Relaxed structures: Zr3NbMo2N6

Biaxial strain was applied to Zr3NbMo2N6 in the (010) plane. Positive strain is tensile. Indices refer to the conventional cell of the ordered crystal (Cm). The atoms and the rest of the lattice relaxed, so that the only stress is the imposed one.

Zr3NbMo2N6 (Cm), relaxed in PBEsol (VASP):
{"group": "Cm", "cell": {"a": 15.337, "b": 3.067, "c": 5.712, "beta": 90.19}, "sites": [["Mo", "2a", 0.1756, 0.5, 0.9926], ["Mo", "2a", 0.4993, 0.5, 0.4982], ["N", "2a", 0.0521, 0.5, 0.7532], ["N", "2a", 0.1159, 0, 0.2387], ["N", "2a", 0.2191, 0, 0.7449], ["N", "2a", 0.28, 0.5, 0.2556], ["N", "2a", 0.3853, 0.5, 0.7702], ["N", "2a", 0.4478, 0, 0.2398], ["Nb", "2a", 0.3189, 0, 0.0066], ["Zr", "2a", 0.0042, 0, 0.999], ["Zr", "2a", 0.1555, 0.5, 0.4947], ["Zr", "2a", 0.3462, 0, 0.5065]]}

Zr3NbMo2N6 (Cm), -1% biaxial strain in the (010) plane, relaxed in r2SCAN (VASP):
{"group": "Cm", "cell": {"a": 15.39, "b": 3.125, "c": 5.656, "beta": 90.43}, "sites": [["Mo", "2a", 0.1783, 0.5, 0.9898], ["Mo", "2a", 0.4993, 0.5, 0.4988], ["N", "2a", 0.0525, 0.5, 0.7595], ["N", "2a", 0.1164, 0, 0.2373], ["N", "2a", 0.219, 0, 0.7387], ["N", "2a", 0.2808, 0.5, 0.2617], ["N", "2a", 0.3844, 0.5, 0.7724], ["N", "2a", 0.4473, 0, 0.2337], ["Nb", "2a", 0.3167, 0, 0.0085], ["Zr", "2a", 0.0036, 0, 0.9992], ["Zr", "2a", 0.1535, 0.5, 0.4925], ["Zr", "2a", 0.3482, 0, 0.5078]]}

Zr3NbMo2N6 (Cm), -1% biaxial strain in the (010) plane, relaxed in PBEsol (VASP):
{"group": "Cm", "cell": {"a": 15.184, "b": 3.088, "c": 5.655, "beta": 90.19}, "sites": [["Mo", "2a", 0.1755, 0.5, 0.9923], ["Mo", "2a", 0.4993, 0.5, 0.4982], ["N", "2a", 0.0515, 0.5, 0.7534], ["N", "2a", 0.1167, 0, 0.239], ["N", "2a", 0.2186, 0, 0.7443], ["N", "2a", 0.2805, 0.5, 0.2564], ["N", "2a", 0.3847, 0.5, 0.7703], ["N", "2a", 0.4483, 0, 0.2391], ["Nb", "2a", 0.3191, 0, 0.0072], ["Zr", "2a", 0.0043, 0, 0.9988], ["Zr", "2a", 0.1555, 0.5, 0.4941], ["Zr", "2a", 0.3461, 0, 0.5071]]}

Zr3NbMo2N6 (Cm), -0.5% biaxial strain in the (010) plane, relaxed in r2SCAN (VASP):
{"group": "Cm", "cell": {"a": 15.468, "b": 3.115, "c": 5.684, "beta": 90.43}, "sites": [["Mo", "2a", 0.1785, 0.5, 0.9898], ["Mo", "2a", 0.4993, 0.5, 0.4988], ["N", "2a", 0.0528, 0.5, 0.7596], ["N", "2a", 0.1161, 0, 0.2373], ["N", "2a", 0.2192, 0, 0.739], ["N", "2a", 0.2806, 0.5, 0.2613], ["N", "2a", 0.3846, 0.5, 0.7723], ["N", "2a", 0.4471, 0, 0.2339], ["Nb", "2a", 0.3166, 0, 0.0083], ["Zr", "2a", 0.0035, 0, 0.9994], ["Zr", "2a", 0.1534, 0.5, 0.4928], ["Zr", "2a", 0.3483, 0, 0.5075]]}

Zr3NbMo2N6 (Cm), -0.5% biaxial strain in the (010) plane, relaxed in PBEsol (VASP):
{"group": "Cm", "cell": {"a": 15.261, "b": 3.077, "c": 5.684, "beta": 90.19}, "sites": [["Mo", "2a", 0.1756, 0.5, 0.9924], ["Mo", "2a", 0.4993, 0.5, 0.4982], ["N", "2a", 0.0518, 0.5, 0.7533], ["N", "2a", 0.1163, 0, 0.2388], ["N", "2a", 0.2189, 0, 0.7446], ["N", "2a", 0.2802, 0.5, 0.256], ["N", "2a", 0.385, 0.5, 0.7702], ["N", "2a", 0.4481, 0, 0.2394], ["Nb", "2a", 0.319, 0, 0.0069], ["Zr", "2a", 0.0042, 0, 0.9989], ["Zr", "2a", 0.1555, 0.5, 0.4944], ["Zr", "2a", 0.3461, 0, 0.5068]]}

Zr3NbMo2N6 (Cm), +0.5% biaxial strain in the (010) plane, relaxed in r2SCAN (VASP):
{"group": "Cm", "cell": {"a": 15.623, "b": 3.097, "c": 5.741, "beta": 90.43}, "sites": [["Mo", "2a", 0.1789, 0.5, 0.9899], ["Mo", "2a", 0.4994, 0.5, 0.4989], ["N", "2a", 0.0533, 0.5, 0.7597], ["N", "2a", 0.1155, 0, 0.2372], ["N", "2a", 0.2196, 0, 0.7397], ["N", "2a", 0.2802, 0.5, 0.2603], ["N", "2a", 0.385, 0.5, 0.7721], ["N", "2a", 0.4469, 0, 0.2345], ["Nb", "2a", 0.3163, 0, 0.0076], ["Zr", "2a", 0.0034, 0, 0.9998], ["Zr", "2a", 0.1532, 0.5, 0.4934], ["Zr", "2a", 0.3485, 0, 0.5068]]}

Zr3NbMo2N6 (Cm), +0.5% biaxial strain in the (010) plane, relaxed in PBEsol (VASP):
{"group": "Cm", "cell": {"a": 15.414, "b": 3.056, "c": 5.741, "beta": 90.19}, "sites": [["Mo", "2a", 0.1757, 0.5, 0.9928], ["Mo", "2a", 0.4993, 0.5, 0.4982], ["N", "2a", 0.0524, 0.5, 0.7531], ["N", "2a", 0.1156, 0, 0.2386], ["N", "2a", 0.2193, 0, 0.7454], ["N", "2a", 0.2798, 0.5, 0.2551], ["N", "2a", 0.3855, 0.5, 0.77], ["N", "2a", 0.4477, 0, 0.2403], ["Nb", "2a", 0.3188, 0, 0.0063], ["Zr", "2a", 0.0041, 0, 0.9992], ["Zr", "2a", 0.1555, 0.5, 0.4951], ["Zr", "2a", 0.3462, 0, 0.5062]]}

Zr3NbMo2N6 (Cm), +1% biaxial strain in the (010) plane, relaxed in r2SCAN (VASP):
{"group": "Cm", "cell": {"a": 15.701, "b": 3.088, "c": 5.77, "beta": 90.43}, "sites": [["Mo", "2a", 0.179, 0.5, 0.99], ["Mo", "2a", 0.4994, 0.5, 0.499], ["N", "2a", 0.0535, 0.5, 0.7597], ["N", "2a", 0.1152, 0, 0.2371], ["N", "2a", 0.2197, 0, 0.7401], ["N", "2a", 0.2801, 0.5, 0.2597], ["N", "2a", 0.3852, 0.5, 0.772], ["N", "2a", 0.4468, 0, 0.2348], ["Nb", "2a", 0.3161, 0, 0.0073], ["Zr", "2a", 0.0034, 0, 0], ["Zr", "2a", 0.153, 0.5, 0.4937], ["Zr", "2a", 0.3486, 0, 0.5064]]}

Zr3NbMo2N6 (Cm), +1% biaxial strain in the (010) plane, relaxed in PBEsol (VASP):
{"group": "Cm", "cell": {"a": 15.491, "b": 3.045, "c": 5.769, "beta": 90.19}, "sites": [["Mo", "2a", 0.1757, 0.5, 0.993], ["Mo", "2a", 0.4994, 0.5, 0.4982], ["N", "2a", 0.0527, 0.5, 0.7528], ["N", "2a", 0.1152, 0, 0.2385], ["N", "2a", 0.2195, 0, 0.7458], ["N", "2a", 0.2795, 0.5, 0.2546], ["N", "2a", 0.3858, 0.5, 0.7699], ["N", "2a", 0.4475, 0, 0.2407], ["Nb", "2a", 0.3188, 0, 0.0059], ["Zr", "2a", 0.004, 0, 0.9993], ["Zr", "2a", 0.1556, 0.5, 0.4955], ["Zr", "2a", 0.3462, 0, 0.5058]]}

Zr3NbMo2N6 (Cm), +1% biaxial strain in the (010) plane, other dimensions held, relaxed in r2SCAN (VASP):
{"group": "Cm", "cell": {"a": 15.701, "b": 3.106, "c": 5.77, "beta": 90.43}, "sites": [["Mo", "2a", 0.1792, 0.5, 0.9899], ["Mo", "2a", 0.4994, 0.5, 0.4991], ["N", "2a", 0.0533, 0.5, 0.7604], ["N", "2a", 0.1153, 0, 0.2377], ["N", "2a", 0.2195, 0, 0.7403], ["N", "2a", 0.2803, 0.5, 0.2596], ["N", "2a", 0.3851, 0.5, 0.7714], ["N", "2a", 0.447, 0, 0.2345], ["Nb", "2a", 0.3159, 0, 0.0072], ["Zr", "2a", 0.0034, 0, 0], ["Zr", "2a", 0.1528, 0.5, 0.4936], ["Zr", "2a", 0.3488, 0, 0.5063]]}

Zr3NbMo2N6 (Cm), +1% biaxial strain in the (010) plane, other dimensions held, relaxed in PBEsol (VASP):
{"group": "Cm", "cell": {"a": 15.491, "b": 3.067, "c": 5.769, "beta": 90.19}, "sites": [["Mo", "2a", 0.176, 0.5, 0.9927], ["Mo", "2a", 0.4994, 0.5, 0.4983], ["N", "2a", 0.0525, 0.5, 0.7534], ["N", "2a", 0.1154, 0, 0.2389], ["N", "2a", 0.2193, 0, 0.7459], ["N", "2a", 0.2798, 0.5, 0.2544], ["N", "2a", 0.3856, 0.5, 0.7697], ["N", "2a", 0.4478, 0, 0.2404], ["Nb", "2a", 0.3185, 0, 0.0059], ["Zr", "2a", 0.0041, 0, 0.9994], ["Zr", "2a", 0.1552, 0.5, 0.4952], ["Zr", "2a", 0.3465, 0, 0.5058]]}
